Computed properties of Nb3Mo2CN4 (Amm2)

The starting structure is that of NbN (P-6m2), with 2/5 of the Nb replaced by Mo and 1/5 of the N replaced by C in one ordered arrangement.

How was it computed?
Quantum ESPRESSO relaxed the cell in PBE, with GBRV 1.5 ultrasoft PBE pseudopotentials, cutoffs of 40 Ry for the orbitals and 320 Ry for the density, and Gaussian smearing of 0.1 eV. A copy was also relaxed with the machine-learned potential SevenNet-0 and RPBE (VASP).

Computing times, on virtual CPUs of a shared server
Method | k-points | One run
PBE (Quantum ESPRESSO) | 11×10×10 | 3.5 min on 8 CPUs
RPBE (VASP) | 11×10×10 | not given
r2SCAN (VASP) | 11×10×10 | not given
SevenNet-0 | n/a | under 1 s on 1 CPU
One run is the wall time to compute the 10-atom cell from scratch, at fixed geometry with those k-points, plus any analysis of its bands, orbitals and charges, which differs between methods.

The density of states is a broadened average over interpolated bands, and can be 20% or more from the value at the Fermi level itself. The formation energy's elemental references include diamond-cubic C.

What does the calculation predict?
Formation energy (eV/atom): PBE gives −0.810, SevenNet-0 gives −0.615, RPBE gives −0.673
Volume per atom (Å³): PBE gives 10.66, SevenNet-0 gives 10.87, RPBE gives 10.82
Bulk modulus (GPa): SevenNet-0 gives 296
Density of states at E_F (states/eV per atom): PBE gives 0.21, RPBE gives 0.22

It has no band gap in PBE, and the states at the Fermi level are mainly Mo d and Nb d. Local-orbital WC in the program SIESTA disagrees on the formation energy, giving −1.134 eV/atom.

What is known of its stability?
At 0 K, SevenNet-0 finds no imaginary vibration in a supercell of 40 atoms.

Where are the atoms?
Orthorhombic, Amm2 (No. 38), with a = 2.855 Å, b = 2.939 Å, c = 25.419 Å
C 2a (0, 0, 0.6663)
N 2a (0, 0, 0.4665), 2a (0, 0, 0.0670), 2a (0, 0, 0.2678), 2a (0, 0, 0.8654)
Nb 2b (1/2, 0, 0.5343), 2b (1/2, 0, 0.7336), 2b (1/2, 0, 0.9323)
Mo 2b (1/2, 0, 0.1334), 2b (1/2, 0, 0.3334)